Crystal record: MnFeNi (Pmmm)

The starting structure is that of Fe (Im-3m), with 1/3 of the Fe replaced by Ni and 1/3 of the Fe replaced by Mn in one ordered arrangement.

How was it computed?
VASP relaxed the cell in PBEsol, with PBE PAW potentials (Mn_pv, Fe, Ni), a 500 eV cutoff, Gaussian smearing of 0.1 eV. That geometry also served for r2SCAN (VASP). A copy was also relaxed with the machine-learned potential MACE-MPA-0.

Computing times, on virtual CPUs of a shared Intel Xeon server
Method | k-points | One run
PBEsol (VASP) | 15×10×15 | 7.7 min on 16 CPUs
r2SCAN (VASP) | 15×10×15 | 9.3 min on 16 CPUs
MACE-MPA-0 | n/a | under 1 s on 1 CPU
One run is the wall time to compute the 6-atom cell from scratch, at fixed geometry with those k-points, plus any analysis of its bands, orbitals and charges, which differs between methods.

The formation energy's elemental references include antiferromagnetic fcc Mn. The density of states is a broadened average over interpolated bands, and can be 20% or more from the value at the Fermi level itself. The spins were started parallel, and another order may lie lower.

Where are the atoms?
The crystal is orthorhombic (Pmmm). Its primitive cell in POSCAR format:
MnFeNi
1.0
2.4047 0 -0.4117
0 3.5023 0
-1.1666 0 7.6434
Mn Fe Ni
2 2 2
Direct
0.6605 0 0.6605
0.3395 0 0.3395
0 0 0
0 0.5 0.5
0.3322 0.5 0.8322
0.6678 0.5 0.1678

What does the calculation predict?
Formation energy (eV/atom): MACE-MPA-0 gives 0.006
Spin moment per atom (μB): r2SCAN gives 2.02
Volume per atom (Å³): MACE-MPA-0 gives 11.34
Bulk modulus (GPa): MACE-MPA-0 gives 128
Density of states at E_F (states/eV per atom): r2SCAN gives 0.99

The force field MEAM disagrees on the bulk modulus, giving 166 GPa.

What is known of its stability?
At 0 K, MACE-MPA-0 finds no imaginary vibration in a supercell of 48 atoms.